Orthorhombic Ba2AuN from first principles

This crystal was modelled from Ba2AuN (R-3m) by relaxing it anew from a structure of space group Cmcm.

VASP relaxed the cell in r2SCAN, with PBE PAW potentials (N, Ba_sv_GW, Au), a 520 eV cutoff, Gaussian smearing of 0.02 eV. A copy was also relaxed with PBEsol (VASP), the machine-learned potential MACE-MPA-0 and MS-B86bl (VASP).

Computing times, on virtual CPUs of a shared AMD EPYC server
Method | k-points | One run
r2SCAN (VASP) | 6×4×6 | 4 min on 4 CPUs
PBEsol (VASP) | 6×4×6 | 6 min on 1 CPU
MS-B86bl (VASP) | 6×4×6 | 3.2 min on 4 CPUs
HSE06 (VASP) | 4×3×4 | 12 min on 16 CPUs
MACE-MPA-0 | n/a | under 1 s on 1 CPU
One run is the wall time to compute the 8-atom cell from scratch, at fixed geometry with those k-points, plus any analysis of its bands, orbitals and charges, which differs between methods. Semilocal runs correct the energies, forces and stresses of HSE06 (VASP) for a coarse k-mesh, and a single run's time leaves them out.

MS-B86bl is a meta-GGA “made simple”, meant for molecules on metals.

The crystal is orthorhombic (Cmcm). Its primitive cell in fractional coordinates:
a, b, c = 3.878, 5.653, 10.185 Å; α, β, γ = 90°, 79.02°, 90°
N 0.6921 0.75 0.6159
N 0.3079 0.25 0.3841
Ba 0.0976 0.75 0.8049
Ba 0.9024 0.25 0.1951
Ba 0.2868 0.75 0.4265
Ba 0.7132 0.25 0.5735
Au 0.4574 0.75 0.0851
Au 0.5426 0.25 0.9149

At 0 K, r2SCAN finds a vibration that is very soft or unstable. In r2SCAN another structure, of space group R-3m, lies 7 meV/atom lower.

Method | Formation energy (eV/atom) | Volume per atom (Å³) | Bulk modulus (GPa) | Highest TO phonon at Γ (cm⁻¹)
r2SCAN | −0.706 | 27.40 | n/a | n/a
PBEsol | −0.591 | 26.01 | n/a | 327
MACE-MPA-0 | −0.543 | 28.62 | 37 | 298
MS-B86bl | −0.488 | 27.86 | n/a | n/a

It has no band gap in r2SCAN.